Monoclinic Ca5Cd from first principles

This crystal was derived from Ca5Mg (C2/m) by replacing Mg by Cd.

The DFT code relaxed the cell in r2SCAN, with the DFT code's soft PAW datasets, plane waves to 500 eV, Gaussian smearing of 0.1 eV. A copy was also relaxed with the hybrid HSE06, PBEsol and the machine-learned potential PET-OMat-S.

Computing times, on virtual CPUs of a shared AMD EPYC server
Method | k-points | One run
r2SCAN | 10×10×5 | 1.8 min on 1 CPU
PBEsol | 10×10×5 | 53 s on 1 CPU
r2SCAN+SOC | 10×10×5 | 82 s on 4 CPUs
HSEsol | 8×8×4 | 47 s on 8 CPUs
HSE06 | 8×8×4 | 45 s on 8 CPUs
PET-OMat-S | n/a | under 1 s on 1 CPU
One run is the wall time to compute the 6-atom cell from scratch, at fixed geometry with those k-points, plus any analysis of its bands, orbitals and charges, which differs between methods.

HSE06 tends to make a metal's bands too wide and its moments too large, so a GGA is often nearer to measurement. The density of states is a broadened average over interpolated bands, and can be 20% or more from the value at the Fermi level itself.

Property | Method and value
Formation energy (eV/atom) | r2SCAN gives −0.101, HSE06 gives −0.087, PBEsol gives −0.096, PET-OMat-S gives −0.100
Volume per atom (Å³) | r2SCAN gives 38.06, HSE06 gives 39.11, PBEsol gives 36.01, PET-OMat-S gives 37.76
Bulk modulus (GPa) | r2SCAN gives 16, HSE06 gives 19, PBEsol gives 20, PET-OMat-S gives 18
Density of states at E_F (states/eV per atom) | r2SCAN gives 0.96, HSE06 gives 0.78, PBEsol gives 1.06
Shear modulus (GPa) | r2SCAN gives 7, PBEsol gives 10, PET-OMat-S gives 9
Debye temperature from elasticity (K) | r2SCAN gives 174, PBEsol gives 203, PET-OMat-S gives 196
Highest phonon at Γ (cm⁻¹) | HSE06 gives 162, PBEsol gives 166, PET-OMat-S gives 158

It has no band gap in r2SCAN. It has none in HSEsol or HSE06 either.

At 0 K, PBEsol finds no imaginary vibration at the zone centre.

The crystal is monoclinic (C2/m). Its primitive cell in extended XYZ format, in Å:
6
Lattice="6.6839 -2.0267 -0.2128 6.6839 2.0267 -0.2128 -2.82 0 8.5187" pbc="T T T"
Cd -1.41 0 4.259
Ca 0 0 0
Ca 3.865 0 1.601
Ca 6.683 0 6.492
Ca 3.068 0 5.269
Ca 7.479 0 2.824